Relaxed structures: Au3Zn

The amount of In in Au3Zn was varied, by putting it in place of one Au atom (site 3 of 3) in cells of 32 and 16 atoms. In each cell the atoms and the lattice relaxed.

Au3Zn (Cmce), relaxed in PBE (VASP):
{"group": "Cmce", "cell": {"a": 16.937, "b": 5.691, "c": 5.677}, "sites": [["Au", "8d", 0.1191, 0, 0], ["Au", "8e", 0.25, 0.2462, 0.75], ["Au", "8f", 0, 0.1817, 0.318], ["Zn", "8d", 0.136, 0, 0.5]]}

Au3Zn (Cmce), relaxed in rSCAN (VASP):
{"group": "Cmce", "cell": {"a": 16.753, "b": 5.644, "c": 5.63}, "sites": [["Au", "8d", 0.1193, 0, 0], ["Au", "8e", 0.25, 0.2463, 0.75], ["Au", "8f", 0, 0.181, 0.3187], ["Zn", "8d", 0.1359, 0, 0.5]]}

In substituting for Au (site 3 of 3) in Au3Zn (Cmce), 4.17% In, relaxed in PBE (VASP):
32
Lattice="-0.0007 5.7107 5.6893 -0.0436 -5.7153 5.6937 8.4855 -2.8243 -0.0321" pbc="T T T"
Au 4.243 -1.43 1.406
Au 8.465 -3.863 1.777
Au 2.005 -2.802 2.82
Zn 2.294 0.022 2.839
Au 6.46 -0.007 2.808
Zn 6.178 -2.859 2.86
Au 0.002 1.042 3.891
Au 4.237 -4.256 4.25
Au 4.235 -1.402 4.262
Au 4.215 1.452 4.257
Au 8.394 -4.614 4.617
Au 0.047 3.918 4.624
Zn 2.169 -2.968 5.56
Zn 6.264 0.107 5.59
Au 1.985 -5.727 5.711
Zn 6.133 -5.687 5.655
Au 6.429 -2.777 5.728
Au 2.015 -0.051 5.697
Zn 2.312 2.842 5.669
Au 6.451 2.898 5.706
Au 8.429 -6.719 6.718
Au 0.026 1.82 6.715
Au 4.205 -4.284 7.1
In 4.207 -1.445 7.093
Au 4.227 1.412 7.102
Au -0.022 -1.03 7.49
Au 6.423 -0.029 8.447
Au 1.995 -2.826 8.48
Zn 6.222 -2.972 8.646
Zn 2.195 0.109 8.598
Au 8.424 -1.737 9.57
Au 4.195 -1.401 9.929

In substituting for Au (site 3 of 3) in Au3Zn (Cmce), 8.33% In, relaxed in PBE (VASP):
16
Lattice="0.1534 0 -5.7085 0 -5.6433 0 -8.6823 2.8216 0.2287" pbc="T T T"
Au -1.954 0.106 -5.583
Au -6.442 -2.954 -5.458
Au -8.546 -1.002 -4.413
Au -4.226 -1.458 -4.167
In -4.226 1.348 -4.167
Au 0.094 -1.002 -3.921
Au -2.01 -2.954 -2.876
Au -6.499 0.106 -2.751
Zn -6.338 -2.69 -2.602
Zn -2.136 -0.21 -2.626
Au -8.592 -1.736 -1.538
Au -4.303 -4.157 -1.313
Au -4.303 -1.334 -1.313
Au -0.013 -1.736 -1.087
Zn -2.268 -2.69 -0.024
Zn -6.47 -0.21 0

In substituting for Au (site 3 of 3) in Au3Zn (Cmce), 8.33% In, relaxed in rSCAN (VASP):
16
Lattice="0.1325 0 -5.6523 0 -5.5994 0 -8.5817 2.7997 0.1973" pbc="T T T"
Au -1.954 0.103 -5.531
Au -6.38 -2.926 -5.429
Au -8.459 -0.99 -4.409
Au -4.191 -1.441 -4.141
In -4.191 1.343 -4.141
Au 0.076 -0.99 -3.872
Au -2.003 -2.926 -2.852
Au -6.429 0.103 -2.75
Zn -6.271 -2.671 -2.602
Zn -2.127 -0.199 -2.602
Au -8.496 -1.726 -1.56
Au -4.258 -4.141 -1.314
Au -4.258 -1.342 -1.314
Au -0.019 -1.726 -1.069
Zn -2.245 -2.671 -0.026
Zn -6.389 -0.199 -0.026
